Crystal record: CrVPt2Cd2 (R3m)

This crystal was derived from CrFePt2Cd2 (R3m; itself made from MnPtSn by substitution) by replacing Fe by V.

Method
Structure relaxed by PBE in a DFT program. Relaxed separately: the machine-learned potential PET-OMat-S.

Computing times, on virtual CPUs of a shared Intel Xeon (Granite Rapids) server
Method | k-points | One run
PBE | 9×9×9 | 1.7 min on 6 CPUs
PET-OMat-S | n/a | under 1 s on 1 CPU
One run is the wall time to compute the 6-atom cell from scratch, at fixed geometry with those k-points, plus any analysis of its bands, orbitals and charges, which differs between methods.

The density of states is a broadened average over interpolated bands, and can be 20% or more from the value at the Fermi level itself. Bulk CrVPt2Cd2 was computed with parallel spins. At its relaxed geometry under PBE, the lower of two antiparallel starts ends about 90 meV per magnetic atom lower, so the moment, gap and stability given are not the ground state's.

Structure
The crystal is trigonal (R3m). Its primitive cell in extended XYZ format, in Å:
6
Lattice="2.2123 3.8318 0 -2.2123 3.8318 0 0 -2.5545 7.1497" pbc="T T T"
Cr 0 0 0.026
V 0 2.555 3.546
Cd 0 0 5.436
Cd 0 5.109 1.751
Pt 0 2.555 6.148
Pt 0 0 2.754

Properties
Property | PBE | PET-OMat-S
Formation energy (eV/atom) | 0.148 | 0.176
Spin moment per atom (μB) | 0.99 | n/a
Volume per atom (Å³) | 20.20 | 19.09
Bulk modulus (GPa) | n/a | 104
Density of states at E_F (states/eV per atom) | 1.06 | n/a

It has no band gap in PBE, and the states at the Fermi level are mainly V d and Cr d.

Stability
At 0 K, PET-OMat-S finds no imaginary vibration in a supercell of 24 atoms. In PBE it is unstable against its elements.